Cd4LaLi (Pmma)

This crystal was derived from Mg4LaZn (Pmma) by replacing Mg by Cd, then replacing Zn by Li.

Method
We optimised the atoms and lattice with plane-wave r2SCAN in VASP, keeping the symmetry. For comparison we relaxed it with PBEsol (Quantum ESPRESSO) and the machine-learned potential PET-OMAD-S.

Computing times, on virtual CPUs of a shared Intel Xeon server
Method | k-points | One run
r2SCAN (VASP) | 4×7×4 | not given
r2SCAN (GPAW) | 4×7×4 | 23 min on 8 CPUs
PBEsol (Quantum ESPRESSO) | 4×7×4 | not given
MS-B86bl (VASP) | 4×7×4 | not given
PET-OMAD-S | n/a | under 1 s on 1 CPU
One run is the wall time to compute the 12-atom cell from scratch, at fixed geometry with those k-points, plus any analysis of its bands, orbitals and charges, which differs between methods.

The density of states is a broadened average over interpolated bands, and can be 20% or more from the value at the Fermi level itself.

Properties
Formation energy (eV/atom): r2SCAN gives −0.276, PBEsol gives −0.247, PET-OMAD-S gives −0.205
Volume per atom (Å³): r2SCAN gives 23.12, PBEsol gives 22.20, PET-OMAD-S gives 22.33
Bulk modulus (GPa): PET-OMAD-S gives 47
Density of states within 0.4 eV of E_F (states/eV per atom): r2SCAN gives 0.51, PBEsol gives 0.54

It has no band gap in r2SCAN, and the states at the Fermi level are mainly La d and Cd p.

Stability
At 0 K, PET-OMAD-S finds no imaginary vibration in a supercell of 24 atoms.

Structure
The crystal is orthorhombic (Pmma). Its primitive cell in POSCAR format:
Cd4LaLi
1.0
8.4445 0 0
0 4.2901 0
0 0 7.6577
Cd Li La
8 2 2
Direct
0 0 0
0.5 0 0
0.25 0.5 0.0566
0.75 0.5 0.9434
0.0585 0.5 0.6916
0.9415 0.5 0.3084
0.4415 0.5 0.6916
0.5585 0.5 0.3084
0.25 0 0.799
0.75 0 0.201
0.25 0 0.3821
0.75 0 0.6179